Relaxed structures: W2NiAl5

One point defect at a time was put into W2NiAl5: Al vacancy (next to 6 Al, 2 Ni and 4 W); W vacancy (next to 12 Al); Al-on-W antisite (next to 8 Al and 4 Ni). The perfect cell has 32 atoms. Its lattice was held, and the atoms relaxed.

W2NiAl5 (P4/mmm), spin-polarized, relaxed in PBEsol (VASP):
{"group": "P4/mmm", "cell": {"a": 3.742, "c": 8.158}, "sites": [["Al", "1c", 0.5, 0.5, 0], ["Al", "4i", 0, 0.5, 0.2629], ["Ni", "1b", 0, 0, 0.5], ["W", "1a", 0, 0, 0], ["W", "1d", 0.5, 0.5, 0.5]]}

A neutral Al vacancy (next to 6 Al, 2 Ni and 4 W) in W2NiAl5 (P4/mmm), 32-atom cell, spin-polarized, relaxed in PBEsol (VASP):
{"group": "Imm2", "cell": {"a": 7.483, "b": 7.483, "c": 16.316}, "sites": [["Al", "2a", 0, 0, 0.1189], ["Al", "2a", 0, 0, 0.3826], ["Al", "2a", 0, 0, 0.6171], ["Al", "2a", 0, 0, 0.8795], ["Al", "2b", 0, 0.5, 0.1169], ["Al", "2b", 0, 0.5, 0.621], ["Al", "2b", 0, 0.5, 0.8814], ["Al", "4d", 0, 0.252, 0.7519], ["Al", "4d", 0, 0.2568, 0.255], ["Al", "8e", 0.2409, 0.2658, 0.3812], ["Al", "8e", 0.2498, 0.2513, 0.1183], ["Ni", "4c", 0.2445, 0.5, 0.5018], ["Ni", "4c", 0.2494, 0, 0.4977], ["W", "4c", 0.2453, 0, 0.7469], ["W", "4c", 0.2468, 0, 0.2492], ["W", "4d", 0, 0.2481, 0.9988], ["W", "4d", 0, 0.2577, 0.5001]]}

A neutral W vacancy (next to 12 Al) in W2NiAl5 (P4/mmm), 32-atom cell, spin-polarized, relaxed in PBEsol (VASP):
{"group": "I4/mmm", "cell": {"a": 7.483, "c": 16.316}, "sites": [["Al", "8h", 0.2425, 0.2425, 0], ["Al", "16n", 0, 0.2436, 0.3686], ["Al", "16n", 0, 0.2655, 0.1342], ["Ni", "4d", 0, 0.5, 0.25], ["Ni", "4e", 0, 0, 0.221], ["W", "2b", 0, 0, 0.5], ["W", "4c", 0, 0.5, 0], ["W", "8f", 0.25, 0.25, 0.25]]}

A neutral Al-on-W antisite (next to 8 Al and 4 Ni) in W2NiAl5 (P4/mmm), 32-atom cell, spin-polarized, relaxed in PBEsol (VASP):
{"group": "I4/mmm", "cell": {"a": 7.483, "c": 16.316}, "sites": [["Al", "2b", 0, 0, 0.5], ["Al", "4d", 0, 0.5, 0.25], ["Al", "4e", 0, 0, 0.2539], ["Al", "16n", 0, 0.2496, 0.1172], ["Al", "16n", 0, 0.2549, 0.38], ["Ni", "8h", 0.238, 0.238, 0.5], ["W", "2a", 0, 0, 0], ["W", "4c", 0, 0.5, 0], ["W", "8f", 0.25, 0.25, 0.25]]}
